Orthorhombic TaRu2Al6 from first principles

TaRu2Al6 was built from MoRu2Al6 (Fmmm; itself made from RuAl2 by substitution) by replacing Mo by Ta.

Method
GPAW relaxed the cell in PBEsol, with GPAW's PBE PAW data sets, plane waves to 550 eV, Gaussian smearing of 0.1 eV. A copy was also relaxed with the machine-learned potential PET-OMat-S and r2SCAN (VASP).

Computing times, on virtual CPUs of a shared AMD EPYC server
Method | k-points | One run
PBEsol (GPAW) | 9×9×9 | 5.5 min on 8 CPUs
r2SCAN (VASP) | 9×9×9 | not given
PET-OMat-S | n/a | under 1 s on 1 CPU
PBEsol+DMFT (w2dynamics) | 8×8×8 | not given
One run is the wall time to compute the 9-atom cell from scratch, at fixed geometry with those k-points, plus any analysis of its bands, orbitals and charges, which differs between methods. DMFT's k-points and times are for primitive cells, which can have fewer atoms, and one run covers its bands and all the iterations of its loop.

A machine-learned potential finds that this structure, once disturbed, distorts and gains at least 14 meV per atom. The density of states is a broadened average over interpolated bands, and can be 20% or more from the value at the Fermi level itself.

Properties
Property | PBEsol | PET-OMat-S | r2SCAN
Formation energy (eV/atom) | −0.346 | −0.388 | −0.414
Volume per atom (Å³) | 14.69 | 14.97 | 14.67
Density of states at E_F (states/eV per atom) | 0.84 | n/a | 0.74

It has no band gap in PBEsol, and the states at the Fermi level are mainly Ta d and Ru d. Dynamical mean-field theory (PBEsol+DMFT in w2dynamics; U = 4.7 eV and J = 0.62 eV on Ru d) describes the paramagnet at 600 K. Such results depend on U and J. The paramagnet is a Fermi liquid. It has a mass enhancement of 1.0 and no large unscreened d moment.

Stability
At 0 K, PET-OMat-S finds it unstable against strain.

Structure
The crystal is orthorhombic (Fmmm). Its primitive cell in JSON:
{"lattice_angstrom": [[-4.5408, 0.0, 0.0], [2.2704, 4.2996, 0.0], [2.2704, 0.0, -6.7701]], "species": ["Al", "Al", "Al", "Al", "Al", "Al", "Ta", "Ru", "Ru"], "fractional": [[0.5152, 0.6857, 0.3448], [0.8296, 0.3143, 0.3448], [0.1704, 0.6857, 0.6552], [0.4848, 0.3143, 0.6552], [0.8336, 0.6672, 0.0], [0.1664, 0.3328, 0.0], [0.5, 0.0, 0.0], [0.1649, 0.0, 0.3298], [0.8351, 0.0, 0.6702]]}